Crystal record: Ti6Rh2Mn3Co (I4mm)

This crystal was built from Ti3IrCo2 (P4/mmm) by replacing Ir by Rh, then replacing 75% of the Co by Mn in an ordered pattern.

Structure relaxed by PBEsol in a DFT program. Relaxed separately: the machine-learned potential MACE-MPA-0 and r2SCAN.

Computing times, on virtual CPUs of a shared AMD EPYC server
Method | k-points | One run
PBEsol | 7×7×7 | 1.8 min on 1 CPU
r2SCAN | 7×7×7 | 79 s on 1 CPU
MACE-MPA-0 | n/a | under 1 s on 1 CPU
One run is the wall time to compute the 12-atom cell from scratch, at fixed geometry with those k-points, plus any analysis of its bands, orbitals and charges, which differs between methods.

The properties listed below are for a state with no moment on Co or Mn. The formation energy's elemental references include antiferromagnetic fcc Mn. The density of states is a broadened average over interpolated bands, and can be 20% or more from the value at the Fermi level itself.

{"space_group": "I4mm (No. 107)", "abc_angstrom": [4.198, 4.198, 17.956], "angles": [90, 90, 90], "sites": [["Ti", "4b", 0, 0.5, 0.0016], ["Ti", "4b", 0, 0.5, 0.1594], ["Ti", "4b", 0, 0.5, 0.3396], ["Mn", "2a", 0, 0, 0.0816], ["Mn", "2a", 0, 0, 0.5827], ["Mn", "2a", 0, 0, 0.4158], ["Co", "2a", 0, 0, 0.9175], ["Rh", "2a", 0, 0, 0.2502], ["Rh", "2a", 0, 0, 0.7512]]}

Property | PBEsol | MACE-MPA-0 | r2SCAN
Formation energy (eV/atom) | −0.554 | −0.532 | −0.474
Volume per atom (Å³) | 13.19 | 13.67 | 13.49
Bulk modulus (GPa) | 206 | 174 | 201
Density of states within 0.4 eV of E_F (states/eV per atom) | 0.58 | n/a | 0.48
Shear modulus (GPa) | 85 | 74 | 93
Debye temperature from elasticity (K) | 475 | 444 | 497

It has no band gap in PBEsol.

At 0 K, PBEsol finds no imaginary vibration at the zone centre. Its PBEsol energy of mixing from Ti3RhCo2 and Ti3RhMn2 in the P4/mmm structure is −27 meV/atom.